Relaxed structures from a DFT study of Hf on C's site in SiC (F-43m)

They can include metastable forms and reference structures, such as a clean host or a free molecule. Learned potentials proposed many of the starting structures, and made any amorphous part.

A periodic cell (C35HfSi36), relaxed in r2SCAN:
72
Lattice="0 -4.3567 8.7134 8.7134 0 4.3567 -4.3567 8.7134 0" pbc="T T T"
C -1.084 3.268 1.078
Si 0.098 2.081 2.083
Si -2.166 4.338 2.188
Si 2.171 4.369 2.199
Si -0.008 6.526 2.213
Si 2.393 -0.209 2.622
C -1.076 1.092 3.274
C 1.1 3.267 3.256
C -1.095 5.423 3.286
C 3.248 5.448 3.285
C 1.095 7.622 3.278
C 1.036 -1.179 3.384
C 3.365 1.151 3.372
Si 3.929 8.523 4.159
Si -0.026 0.019 4.376
Si 4.413 0.01 4.403
Si -2.164 2.191 4.351
Si 2.179 2.227 4.362
Si 6.522 2.215 4.364
Si -0.005 4.329 4.351
Si 4.338 4.368 4.369
Si -2.178 6.486 4.407
Si 2.134 6.487 4.372
C 3.268 -1.076 5.44
C 1.083 1.135 5.422
C 5.478 1.102 5.483
C -1.097 3.271 5.455
C 3.263 3.289 5.469
C -3.295 5.429 5.48
C 1.052 5.427 5.453
C 5.433 5.442 5.473
C 3.169 7.537 5.503
Si -0.028 -2.159 6.526
Si 4.356 -2.151 6.539
Si 2.176 0.06 6.484
Si -0.014 2.195 6.536
Si 4.362 2.198 6.544
Si -2.203 4.353 6.508
Si 2.161 4.367 6.548
Si 6.543 0.012 6.575
Si 4.34 6.52 6.563
C 1.032 -0.978 7.525
C 5.444 -1.076 7.634
C -1.106 1.116 7.629
C 3.262 1.11 7.618
C -3.309 3.241 7.619
C 1.065 3.271 7.629
C 5.444 3.276 7.635
C 3.246 5.443 7.644
C -1.094 5.48 7.602
Si 2.376 -1.748 8.505
Si 6.522 -2.159 8.717
Si -0.027 0.022 8.72
Si 4.396 0.06 8.713
Si -2.207 2.139 8.735
Si 2.16 2.179 8.714
Si 0.016 4.373 8.713
Si 4.338 4.352 8.717
Hf 1.673 -3.861 9.226
C 5.403 -3.247 9.787
C 7.595 -1.07 9.811
C 3.354 -0.974 9.846
C 1.079 1.09 9.811
C 5.454 1.137 9.803
C -1.078 3.25 9.842
C 3.239 3.269 9.791
Si 2.122 4.357 10.844
Si 4.364 -2.144 10.904
Si 6.515 0.026 10.898
Si 4.322 2.184 10.891
C 7.504 -3.217 11.889
C 5.436 -1.056 11.995

A periodic cell (C35HfSi36, charge +2), relaxed in r2SCAN:
72
Lattice="0 -4.3567 8.7134 8.7134 0 4.3567 -4.3567 8.7134 0" pbc="T T T"
Si 0.103 0.117 0.111
C -1.216 3.367 1.047
Hf 1.848 1.845 1.851
Si -0.448 2.248 2.234
Si -2.244 4.417 2.189
Si 0.059 6.483 2.19
Si 2.251 -0.443 2.256
C 3.285 1.051 3.273
C 1.069 3.289 3.263
C -1.091 5.443 3.274
C 3.284 5.471 3.28
C 1.115 7.614 3.268
C 1.045 -1.211 3.365
C -1.216 1.057 3.353
Si 6.506 2.184 4.335
Si -0.024 -0.01 4.364
Si 4.383 -0.036 4.363
Si 2.183 2.19 4.449
Si -0.021 4.368 4.371
Si 4.353 4.367 4.356
Si -2.18 6.478 4.421
Si 2.217 6.564 4.368
C 3.274 -1.099 5.443
C 1.072 1.104 5.417
C 5.439 1.09 5.439
C -1.092 3.254 5.44
C 3.28 3.276 5.45
C 1.133 5.44 5.408
C 5.409 5.474 5.444
C -3.276 5.412 5.48
C 3.289 7.664 5.475
Si -0.034 -2.177 6.505
Si 2.189 0.047 6.478
Si 6.503 -0.018 6.537
Si -0.011 2.178 6.533
Si 4.368 2.184 6.537
Si -2.176 4.32 6.529
Si 2.177 4.355 6.535
Si 0.055 6.527 6.484
Si 4.312 6.517 6.546
C 1.05 -1.004 7.496
C -0.993 5.398 7.515
C 5.435 -1.104 7.619
C -1.096 1.077 7.6
C 3.268 1.097 7.606
C 1.095 3.253 7.61
C 5.432 3.278 7.632
C 3.247 5.428 7.629
C -3.245 3.293 7.666
Si 2.244 -2.115 8.273
Si 6.532 -2.185 8.697
Si -0.011 0.011 8.69
Si 4.367 0.017 8.679
Si -2.179 2.149 8.692
Si 2.193 2.185 8.703
Si 0.028 4.332 8.705
Si 4.342 4.353 8.726
Si 6.471 2.187 8.763
C 5.472 -3.292 9.797
C 3.284 -1.092 9.764
C 7.594 -1.094 9.786
C 1.112 1.069 9.777
C 5.402 1.09 9.836
C -0.994 3.141 9.769
C 3.269 3.264 9.815
Si 4.468 -2.19 10.876
Si 6.525 0.003 10.877
Si 2.202 0.107 10.885
Si 4.363 2.212 10.923
Si 2.215 4.352 10.915
C 7.646 -3.239 12.01
C 5.433 -1.077 11.973

A periodic cell (C35HfSi36, charge +2, atomic moments summing to 1.2 μB), relaxed in r2SCAN:
72
Lattice="0 -4.3567 8.7134 8.7134 0 4.3567 -4.3567 8.7134 0" pbc="T T T"
Si 0.046 0.102 0.06
C -1.208 3.368 1.044
Hf 1.779 1.613 1.757
Si -2.25 4.419 2.18
Si 0.072 6.481 2.184
Si -0.426 2.325 2.302
Si 2.535 -0.533 2.542
C 1.066 3.252 3.23
C 1.039 -1.156 3.346
C 3.321 1.055 3.308
C -1.096 5.448 3.267
C 3.266 5.444 3.259
C 1.12 7.613 3.267
C -1.205 1.066 3.353
Si 6.507 2.187 4.336
Si 4.346 4.366 4.348
Si -0.03 0.012 4.376
Si 4.416 -0.032 4.395
Si 2.175 2.185 4.412
Si -0.015 4.352 4.357
Si -2.182 6.478 4.436
Si 2.212 6.543 4.357
C 1.072 1.114 5.418
C -1.101 3.261 5.438
C 3.274 3.271 5.436
C 1.125 5.43 5.399
C 5.406 5.482 5.439
C 3.276 -1.097 5.457
C 5.456 1.099 5.456
C -3.287 5.422 5.479
C 3.272 7.653 5.458
Si -0.037 -2.17 6.515
Si 6.518 -0.012 6.541
Si 2.182 0.057 6.483
Si -0.016 2.188 6.532
Si 4.362 2.186 6.536
Si -2.185 4.329 6.534
Si 2.181 4.356 6.527
Si 0.062 6.519 6.486
Si 4.32 6.539 6.53
C 1.04 -0.998 7.509
C -0.999 5.4 7.523
C 5.44 -1.102 7.616
C -1.108 1.096 7.606
C 3.267 1.098 7.61
C -3.27 3.287 7.645
C 1.095 3.258 7.608
C 5.426 3.284 7.629
C 3.255 5.442 7.62
Si 2.333 -2.013 8.282
Si 6.535 -2.178 8.698
Si -0.022 0.021 8.687
Si 4.359 0.004 8.684
Si -2.2 2.175 8.696
Si 2.19 2.188 8.698
Si 0.035 4.35 8.694
Si 4.336 4.359 8.72
Si 6.464 2.189 8.763
C 5.464 -3.283 9.791
C 3.261 -1.118 9.761
C 7.596 -1.084 9.791
C 1.107 1.065 9.771
C 5.395 1.086 9.828
C -1.015 3.195 9.761
C 3.261 3.267 9.807
Si 4.44 -2.193 10.872
Si 2.183 0.047 10.869
Si 6.516 0.009 10.881
Si 4.348 2.198 10.908
Si 2.204 4.359 10.902
C 7.619 -3.237 11.988
C 5.422 -1.079 11.97

A periodic cell (C35HfSi36, charge +4), relaxed in r2SCAN:
72
Lattice="0 -4.3567 8.7134 8.7134 0 4.3567 -4.3567 8.7134 0" pbc="T T T"
C -1.141 3.285 1.059
Si -0.171 2.202 2.187
Si -2.229 4.359 2.181
Si 0.042 6.486 2.204
Si 2.577 -0.568 2.765
C 3.264 1.1 3.237
C 1.079 3.231 3.201
C -1.143 1.079 3.279
C -1.117 5.426 3.269
C 3.24 5.434 3.262
C 1.099 7.615 3.27
C 1 -1.174 3.356
Si 8.523 -0.027 4.333
Si 2.147 2.202 4.343
Si -0.05 0.011 4.371
Si 4.407 -0.012 4.382
Si 6.486 2.197 4.352
Si -0.037 4.331 4.35
Si 4.325 4.363 4.359
Si -2.225 6.43 4.444
Si 2.159 6.507 4.353
C 3.235 -1.093 5.441
C 1.045 1.134 5.392
C 3.244 3.26 5.427
C 1.08 5.415 5.423
C 5.426 1.099 5.452
C -1.122 3.275 5.458
C -3.317 5.407 5.497
C 5.413 5.451 5.453
C 3.216 7.61 5.479
Si 2.135 0.103 6.447
Si -0.054 -2.173 6.518
Si 6.497 0.003 6.544
Si -0.038 2.189 6.531
Si 4.338 2.194 6.526
Si -2.22 4.34 6.546
Si 2.169 4.343 6.528
Si 0.045 6.537 6.504
Si 4.317 6.506 6.541
C 0.998 -0.999 7.529
C 5.439 -1.092 7.626
C -1.125 1.115 7.628
C 3.244 1.098 7.612
C 1.075 3.248 7.608
C 5.416 3.269 7.625
C -1.091 5.43 7.644
C 3.239 5.43 7.626
C -3.295 3.317 7.701
Si 2.566 -1.62 8.129
Si 6.537 -2.172 8.703
Si -0.046 0.028 8.708
Si 4.394 0.051 8.693
Si -2.222 2.164 8.733
Si 2.163 2.176 8.713
Si 6.492 2.201 8.725
Si 0.089 4.34 8.706
Si 4.322 4.34 8.714
Hf 2.168 -3.283 9.799
C 5.456 -3.267 9.799
C 3.259 -1.112 9.783
C 7.582 -1.077 9.805
C 1.074 1.075 9.784
C 5.42 1.114 9.827
C -1.086 3.281 9.817
C 3.243 3.262 9.806
Si 4.442 -2.161 10.889
Si 2.148 0.008 10.875
Si 6.511 0.02 10.896
Si 4.309 2.184 10.9
Si 2.17 4.344 10.886
C 7.568 -3.236 11.977
C 5.416 -1.064 11.986

A periodic cell (C35HfSi36, charge -2), relaxed in r2SCAN:
72
Lattice="0 -4.3567 8.7134 8.7134 0 4.3567 -4.3567 8.7134 0" pbc="T T T"
C -1.084 3.293 1.101
Si 0.069 2.091 2.094
Si -2.17 4.349 2.189
Si 2.164 4.371 2.188
Si -0.059 6.548 2.18
Si 2.291 -0.027 2.494
C 1.096 3.264 3.248
C -1.076 1.098 3.297
C -1.096 5.434 3.285
C 3.246 5.406 3.283
C 1.014 7.624 3.271
C 1.094 -1.15 3.398
C 3.356 1.149 3.408
Si 0.008 4.345 4.346
Si 2.146 6.518 4.34
Si -0.008 0.016 4.388
Si 4.396 0.009 4.426
Si -2.158 2.182 4.361
Si 2.181 2.231 4.377
Si 6.556 2.209 4.38
Si 4.345 4.357 4.377
Si -2.165 6.497 4.418
C 1.088 1.14 5.435
C -1.084 3.275 5.441
C 3.273 -1.081 5.469
C 5.495 1.097 5.481
C 3.267 3.292 5.485
C -3.285 5.427 5.466
C 1.071 5.441 5.462
C 5.431 5.435 5.476
C 3.27 7.596 5.514
Si 0.022 -2.156 6.544
Si 2.188 0.065 6.497
Si -0.016 2.196 6.537
Si 4.372 2.197 6.545
Si -2.193 4.348 6.504
Si 4.338 -2.179 6.55
Si 6.575 0.017 6.567
Si 2.17 4.38 6.56
Si 4.385 6.548 6.571
C -3.253 3.157 7.532
C 5.446 -1.086 7.62
C 1.085 -0.967 7.555
C -1.097 1.098 7.626
C 3.272 1.114 7.613
C 1.05 3.289 7.633
C 5.456 3.272 7.638
C -1.131 5.456 7.621
C 3.262 5.461 7.645
Si 6.529 -2.16 8.727
Si 2.298 -1.867 8.66
Si -0.014 0.024 8.722
Si 4.399 0.057 8.698
Si -2.205 2.132 8.725
Si 2.152 2.19 8.691
Si -0.043 4.388 8.736
Si 4.344 4.359 8.708
Hf 1.286 -3.924 9.142
C 3.238 3.264 9.746
C 5.4 -3.241 9.801
C 7.62 -1.078 9.822
C 3.354 -0.948 9.835
C 1.071 1.114 9.81
C 5.465 1.104 9.789
C -1.14 3.277 9.811
Si 4.299 2.131 10.841
Si 4.345 -2.147 10.91
Si 6.527 0.012 10.902
Si 2.13 4.332 10.864
C 7.598 -3.205 11.941
C 5.449 -1.073 12.005
Si 3.737 3.796 12.505

A periodic cell (C35HfSi36, charge -2, atomic moments summing to 0.6 μB), relaxed in r2SCAN:
72
Lattice="0 -4.3567 8.7134 8.7134 0 4.3567 -4.3567 8.7134 0" pbc="T T T"
C -1.057 3.251 1.069
Si 0.153 2.02 2.026
Si -2.154 4.325 2.178
Si 2.179 4.372 2.193
Si -0.004 6.521 2.205
Si 2.362 -0.173 2.618
C 1.113 3.246 3.232
C -1.05 1.081 3.255
C -1.087 5.412 3.283
C 3.254 5.445 3.28
C 1.093 7.615 3.276
C 1.052 -1.187 3.405
C 3.377 1.139 3.395
Si 3.93 8.535 4.181
Si -2.149 2.172 4.34
Si 0.009 4.315 4.339
Si -0.016 0.01 4.379
Si 4.422 0.003 4.414
Si 2.188 2.22 4.361
Si 6.525 2.21 4.359
Si 4.345 4.363 4.368
Si -2.168 6.478 4.414
Si 2.128 6.48 4.366
C 3.277 -1.081 5.445
C 1.087 1.133 5.413
C -1.089 3.26 5.444
C 1.057 5.409 5.443
C 5.489 1.101 5.48
C 3.266 3.284 5.467
C -3.296 5.422 5.47
C 5.435 5.422 5.474
C 3.151 7.523 5.495
Si -0.015 -2.17 6.538
Si 4.365 -2.165 6.533
Si 2.186 0.069 6.478
Si -0.009 2.187 6.533
Si 4.373 2.195 6.538
Si -2.203 4.349 6.487
Si 2.165 4.368 6.543
Si 6.548 0.007 6.568
Si 4.357 6.532 6.552
C 1.044 -0.953 7.517
C 5.451 -1.081 7.629
C -1.106 1.113 7.625
C 3.273 1.113 7.612
C -3.321 3.224 7.602
C 1.069 3.267 7.624
C 5.46 3.267 7.632
C 3.255 5.441 7.636
C -1.085 5.488 7.588
Si 2.346 -1.749 8.533
Si 6.528 -2.167 8.715
Si -0.018 0.029 8.713
Si 4.407 0.066 8.702
Si -2.213 2.125 8.737
Si 2.163 2.175 8.708
Si 4.349 4.349 8.711
Si 0.029 4.379 8.713
Hf 1.751 -3.945 9.139
C 5.413 -3.245 9.785
C 7.603 -1.079 9.813
C 3.361 -0.954 9.833
C 1.087 1.088 9.807
C 5.467 1.128 9.796
C 3.242 3.265 9.782
C -1.066 3.233 9.852
Si 2.118 4.351 10.84
Si 4.352 -2.155 10.893
Si 6.517 0.022 10.891
Si 4.331 2.178 10.88
C 7.492 -3.229 11.882
C 5.436 -1.064 11.987

A periodic cell (C35HfSi36, charge -1, atomic moments summing to 0.3 μB), relaxed in r2SCAN:
72
Lattice="0 -4.3567 8.7134 8.7134 0 4.3567 -4.3567 8.7134 0" pbc="T T T"
C -1.077 3.268 1.079
Si 0.112 2.06 2.063
Si -2.163 4.337 2.188
Si 2.173 4.374 2.199
Si -0.014 6.528 2.209
Si 2.371 -0.151 2.601
C -1.067 1.09 3.271
C 1.106 3.26 3.251
C -1.093 5.423 3.287
C 3.248 5.446 3.287
C 1.087 7.622 3.283
C 1.05 -1.169 3.382
C 3.372 1.149 3.398
Si 3.899 8.497 4.132
Si -0.023 0.021 4.38
Si 4.416 0.011 4.419
Si -2.159 2.183 4.351
Si 2.185 2.226 4.371
Si 6.524 2.216 4.365
Si -0.002 4.329 4.351
Si 4.337 4.367 4.372
Si -2.171 6.489 4.408
Si 2.135 6.489 4.373
C 3.271 -1.077 5.446
C 1.084 1.135 5.427
C 5.486 1.103 5.486
C -1.096 3.268 5.452
C 3.263 3.291 5.476
C -3.299 5.435 5.474
C 1.056 5.422 5.453
C 5.429 5.436 5.476
C 3.167 7.532 5.509
Si -0.027 -2.157 6.529
Si 4.353 -2.159 6.537
Si 2.182 0.061 6.487
Si -0.016 2.193 6.536
Si 4.364 2.196 6.543
Si -2.197 4.362 6.493
Si 6.549 0.015 6.574
Si 2.162 4.372 6.551
Si 4.345 6.524 6.566
C 1.043 -0.979 7.534
C 5.444 -1.075 7.633
C -1.107 1.114 7.627
C 3.263 1.113 7.618
C -3.312 3.232 7.607
C 1.06 3.276 7.632
C 5.449 3.274 7.637
C 3.247 5.446 7.645
C -1.097 5.483 7.599
Si 2.36 -1.768 8.549
Si 6.521 -2.16 8.721
Si -0.025 0.024 8.722
Si 4.397 0.069 8.711
Si -2.204 2.128 8.739
Si 2.158 2.18 8.714
Si 0.008 4.385 8.723
Si 4.338 4.356 8.717
Hf 1.666 -3.902 9.181
C 5.405 -3.243 9.789
C 7.598 -1.068 9.812
C 3.357 -0.954 9.845
C 1.079 1.093 9.812
C 5.456 1.137 9.803
C -1.082 3.249 9.848
C 3.237 3.271 9.785
Si 2.119 4.359 10.846
Si 4.349 -2.149 10.901
Si 6.515 0.027 10.896
Si 4.315 2.184 10.887
C 7.497 -3.212 11.883
C 5.434 -1.058 11.993

A periodic cell (C35HfSi36, charge +1, atomic moments summing to 0.5 μB), relaxed in r2SCAN:
72
Lattice="0 -4.3567 8.7134 8.7134 0 4.3567 -4.3567 8.7134 0" pbc="T T T"
Si 0.102 0.12 0.115
C -1.213 3.374 1.043
Hf 1.76 1.742 1.757
Si -2.244 4.422 2.185
Si 0.063 6.483 2.189
Si -0.444 2.342 2.324
Si 2.349 -0.456 2.352
C 3.29 1.043 3.275
C 1.056 3.289 3.258
C -1.094 5.449 3.275
C 3.274 5.453 3.269
C 1.118 7.611 3.269
C 1.038 -1.205 3.375
C -1.209 1.058 3.36
Si 6.511 2.181 4.337
Si 4.349 4.364 4.35
Si -0.023 -0.007 4.366
Si 4.379 -0.033 4.358
Si 2.174 2.184 4.4
Si -0.019 4.361 4.364
Si -2.181 6.482 4.426
Si 2.216 6.555 4.364
C 1.074 1.108 5.41
C 5.445 1.09 5.443
C -1.097 3.259 5.445
C 3.273 3.268 5.432
C 1.13 5.438 5.408
C 5.405 5.479 5.443
C 3.277 -1.099 5.451
C -3.275 5.411 5.487
C 3.282 7.654 5.466
Si -0.031 -2.179 6.52
Si 6.517 -0.013 6.535
Si 2.188 0.053 6.479
Si -0.012 2.179 6.529
Si 4.365 2.185 6.529
Si -2.18 4.323 6.544
Si 2.179 4.35 6.528
Si 0.062 6.526 6.488
Si 4.315 6.53 6.544
C 1.044 -0.994 7.502
C -0.986 5.394 7.522
C 5.445 -1.1 7.617
C -1.101 1.082 7.601
C 3.272 1.101 7.606
C 1.098 3.25 7.607
C 5.43 3.279 7.63
C 3.25 5.428 7.627
C -3.258 3.285 7.661
Si 2.341 -2.016 8.267
Si 6.532 -2.185 8.7
Si -0.014 0.015 8.69
Si 4.364 0.01 8.682
Si -2.184 2.162 8.695
Si 2.193 2.182 8.703
Si 0.029 4.33 8.703
Si 4.342 4.354 8.728
Si 6.47 2.186 8.769
C 5.464 -3.292 9.796
C 3.286 -1.093 9.754
C 7.596 -1.095 9.792
C 1.114 1.061 9.777
C 5.401 1.09 9.835
C -0.984 3.143 9.761
C 3.267 3.263 9.814
Si 4.429 -2.197 10.87
Si 6.519 0 10.88
Si 2.192 0.06 10.877
Si 4.357 2.204 10.922
Si 2.209 4.355 10.914
C 7.637 -3.245 12.004
C 5.423 -1.085 11.97

A periodic cell (C35HfSi36, charge +3, atomic moments summing to 0.7 μB), relaxed in r2SCAN:
72
Lattice="0 -4.3567 8.7134 8.7134 0 4.3567 -4.3567 8.7134 0" pbc="T T T"
C -1.132 3.284 1.07
Si -0.106 2.207 2.195
Si -2.219 4.355 2.179
Si 2.141 4.371 2.177
Si 0.031 6.491 2.202
Si 2.561 -0.555 2.756
C 3.259 1.106 3.249
C -1.133 1.083 3.277
C 1.068 3.278 3.251
C -1.12 5.43 3.275
C 3.243 5.434 3.259
C 1.095 7.617 3.268
C 0.996 -1.179 3.363
Si 4.26 8.687 4.331
Si -0.052 0.012 4.369
Si 4.401 -0.007 4.38
Si 2.139 2.217 4.351
Si 6.507 2.188 4.355
Si -0.03 4.348 4.366
Si 4.327 4.361 4.356
Si -2.225 6.435 4.444
Si 2.168 6.517 4.357
C 3.235 -1.089 5.444
C 1.044 1.135 5.396
C 3.246 3.265 5.435
C 1.076 5.432 5.437
C 5.432 1.098 5.452
C -1.12 3.274 5.452
C -3.315 5.405 5.494
C 5.414 5.447 5.454
C 3.233 7.609 5.463
Si 2.135 0.102 6.449
Si -0.054 -2.18 6.521
Si 6.519 0.004 6.535
Si -0.042 2.19 6.531
Si 4.343 2.194 6.526
Si -2.227 4.321 6.543
Si 2.163 4.348 6.532
Si 0.039 6.539 6.51
Si 4.316 6.508 6.535
C 0.996 -0.995 7.527
C 5.443 -1.09 7.62
C -1.125 1.107 7.624
C 3.243 1.102 7.611
C -3.301 3.252 7.635
C 1.066 3.253 7.613
C 5.419 3.269 7.625
C -1.105 5.425 7.641
C 3.24 5.429 7.627
Si 2.557 -1.626 8.135
Si 6.534 -2.174 8.703
Si -0.05 0.025 8.71
Si 4.391 0.045 8.686
Si -2.232 2.16 8.716
Si 2.158 2.179 8.712
Si 6.501 2.193 8.717
Si 0.063 4.344 8.713
Si 4.322 4.337 8.715
Hf 2.074 -3.257 9.819
C 5.451 -3.269 9.798
C 3.255 -1.103 9.788
C 7.585 -1.082 9.804
C 1.069 1.078 9.786
C 5.423 1.099 9.808
C -1.105 3.28 9.811
C 3.241 3.255 9.802
Si 4.428 -2.165 10.887
Si 6.51 0.012 10.892
Si 4.321 2.169 10.885
Si 2.175 4.347 10.889
C 7.583 -3.251 11.976
C 5.421 -1.074 11.987

A periodic cell (C35HfSi36, charge +1, atomic moments summing to 0.7 μB), relaxed in r2SCAN:
72
Lattice="0 -4.3567 8.7134 8.7134 0 4.3567 -4.3567 8.7134 0" pbc="T T T"
C -1.082 3.275 1.056
Si 0.064 2.122 2.076
Si -2.163 4.336 2.172
Si 2.188 4.366 2.185
Si 0.041 6.483 2.204
Si 2.625 -0.431 2.712
C 1.102 3.269 3.24
C 1.051 -1.151 3.314
C -1.079 1.101 3.257
C 3.345 1.144 3.304
C -1.083 5.408 3.272
C 3.261 5.45 3.273
C 1.119 7.615 3.266
Si 3.952 8.571 4.178
Si -0.01 0.028 4.344
Si -2.162 2.196 4.342
Si 2.178 2.216 4.333
Si 6.521 2.218 4.342
Si 0.002 4.325 4.347
Si 4.349 4.362 4.348
Si 4.433 0.004 4.394
Si -2.166 6.475 4.395
Si 2.142 6.481 4.363
C 3.275 -1.082 5.441
C 1.09 1.13 5.399
C 3.271 3.278 5.437
C 5.479 1.109 5.462
C -1.093 3.274 5.452
C -3.285 5.431 5.466
C 1.058 5.425 5.452
C 5.443 5.435 5.452
C 3.178 7.547 5.481
Si -0.017 -2.153 6.509
Si 4.362 -2.165 6.541
Si 2.184 0.069 6.47
Si -0.002 2.191 6.519
Si 4.367 2.202 6.527
Si -2.195 4.356 6.514
Si 2.178 4.358 6.527
Si 4.345 6.51 6.531
Si 6.541 0.014 6.559
C 1.048 -0.974 7.515
C 5.446 -1.077 7.624
C -1.093 1.11 7.607
C 3.276 1.11 7.601
C 1.087 3.264 7.61
C 5.452 3.277 7.619
C 3.26 5.441 7.624
C -1.109 5.465 7.637
C -3.298 3.27 7.651
Si 2.325 -1.776 8.535
Si 6.538 -2.161 8.696
Si -0.015 0.025 8.702
Si 4.409 0.07 8.698
Si -2.19 2.119 8.716
Si 2.182 2.176 8.701
Si 0.047 4.36 8.697
Si 4.35 4.351 8.7
Hf 1.722 -3.913 9.398
C 5.425 -3.252 9.768
C 7.615 -1.069 9.783
C 3.358 -0.978 9.813
C 1.108 1.074 9.79
C 5.464 1.141 9.799
C -1.021 3.2 9.809
C 3.259 3.269 9.786
Si 2.135 4.356 10.829
Si 4.381 -2.144 10.868
Si 6.531 0.023 10.876
Si 4.339 2.184 10.889
C 7.515 -3.214 11.879
C 5.443 -1.06 11.967

A periodic cell (C71HfSi72), relaxed in r2SCAN:
144
Lattice="-8.7134 -6.535 6.535 -8.7134 -6.535 -6.535 8.7134 -6.535 6.535" pbc="T T T"
Si -6.321 -6.75 -3.924
C -7.663 -7.732 -3.154
C -5.338 -5.407 -3.155
Si -13.062 -10.86 -2.188
Si -10.884 -8.708 -2.177
Si -6.533 -8.779 -2.117
Si -4.297 -6.544 -2.117
C -5.441 -11.981 -1.078
C -14.139 -11.944 -1.11
C -11.964 -9.791 -1.09
C -3.277 -9.794 -1.091
C -9.805 -7.625 -1.075
C -5.442 -7.635 -1.071
C -7.63 -9.842 -1.049
C -3.239 -5.448 -1.047
Si -13.024 -13.063 0.009
Si -4.352 -13.069 0.002
Si -10.886 -10.887 -0.004
Si -6.533 -10.907 0.019
Si -2.188 -10.871 -0.003
Si -8.718 -8.721 0.008
Si -4.353 -8.716 0.014
Si -0.016 -8.699 -0.002
Si -6.54 -6.543 0.004
Si -2.165 -6.536 0.024
Si -4.371 -4.375 0.01
Si -0.008 -4.369 0.002
Si -2.234 -2.242 -0.003
Hf -15.734 -12.583 0.485
C -14.135 -14.185 1.123
C -5.441 -14.15 1.089
C -11.974 -11.974 1.097
C -7.629 -11.983 1.088
C -3.258 -11.982 1.088
C -9.808 -9.806 1.091
C -5.445 -9.806 1.1
C -1.072 -9.816 1.072
C -7.628 -7.63 1.092
C -3.261 -7.631 1.101
C 1.094 -7.627 1.087
C -5.457 -5.461 1.094
C -1.078 -5.45 1.106
C -3.3 -3.304 1.097
C 1.08 -3.278 1.099
C -1.197 -1.196 1.133
Si 0.117 -11.007 2.061
Si -13.062 -15.259 2.209
Si -10.886 -13.075 2.185
Si -6.533 -13.052 2.165
Si -2.188 -13.074 2.199
Si -13.047 -10.879 2.194
Si -8.72 -10.897 2.175
Si -4.348 -10.89 2.181
Si -10.892 -8.709 2.17
Si -6.544 -8.721 2.181
Si -2.154 -8.734 2.173
Si 2.184 -8.699 2.199
Si -4.353 -6.537 2.181
Si 0.008 -6.54 2.187
Si -2.181 -4.366 2.184
Si 2.179 -4.368 2.188
Si -0.012 -2.204 2.195
C -7.63 -14.12 3.232
C -9.812 -7.622 3.249
C -11.965 -14.161 3.281
C -3.277 -14.162 3.276
C -9.809 -11.98 3.265
C -5.444 -11.973 3.265
C -1.071 -12 3.253
C -11.97 -9.794 3.277
C -7.637 -9.807 3.266
C -3.258 -9.805 3.267
C 1.111 -9.818 3.253
C -5.447 -7.629 3.274
C -1.081 -7.633 3.267
C 3.271 -7.609 3.274
C 1.092 -5.45 3.277
C -3.269 -5.447 3.271
C -1.094 -3.282 3.279
C 3.265 -3.286 3.28
Si -6.533 -15.188 4.292
Si -2.154 -10.899 4.336
Si -8.746 -8.722 4.348
Si 0.016 -8.732 4.339
Si -6.546 -6.524 4.309
Si -10.884 -15.248 4.363
Si -8.718 -13.062 4.351
Si -4.352 -13.056 4.354
Si -0.015 -13.074 4.371
Si -10.893 -10.902 4.362
Si -6.543 -10.893 4.351
Si 2.184 -10.874 4.371
Si -4.354 -8.717 4.354
Si 4.349 -8.714 4.357
Si -2.175 -6.54 4.35
Si 2.183 -6.532 4.367
Si -0.002 -4.369 4.368
Si 4.356 -4.364 4.36
C -7.666 -16.225 5.339
C -9.806 -14.146 5.447
C -5.442 -14.143 5.437
C -7.629 -11.979 5.442
C -3.259 -11.97 5.439
C 1.095 -11.984 5.444
C -9.812 -9.821 5.449
C -5.448 -9.799 5.442
C -1.082 -9.803 5.438
C -7.662 -7.645 5.424
C -3.272 -7.628 5.442
C 1.091 -7.626 5.444
C 5.438 -7.63 5.44
C -1.095 -5.455 5.448
C 3.271 -9.797 5.461
Si -6.323 -16.985 6.324
Si 8.276 -6.744 6.324
Si -4.297 -15.188 6.527
Si -6.54 -13.066 6.529
Si -2.164 -13.047 6.534
Si -4.353 -10.892 6.534
Si 0.008 -10.884 6.529
Si -6.545 -8.761 6.546
Si -2.175 -8.721 6.532
Si 2.184 -8.703 6.537
Si 0 -6.541 6.531
C -3.239 -14.117 7.623
C -5.457 -11.977 7.612
C -1.077 -11.966 7.62
C -3.269 -9.802 7.624
C 1.092 -9.793 7.62
C -1.095 -7.623 7.616
C -5.338 -16.225 7.668
Si -4.371 -13.06 8.697
Si -0.007 -13.069 8.702
Si -2.18 -10.888 8.704
Si 2.179 -10.882 8.702
Si -0.002 -8.702 8.701
Si 4.356 -8.71 8.707
C -3.3 -11.972 9.768
C 1.08 -11.97 9.792
C -1.095 -9.79 9.787
C 3.265 -9.79 9.784
Si -2.234 -13.073 10.828
Si -0.014 -10.875 10.865
C -1.198 -11.937 11.872
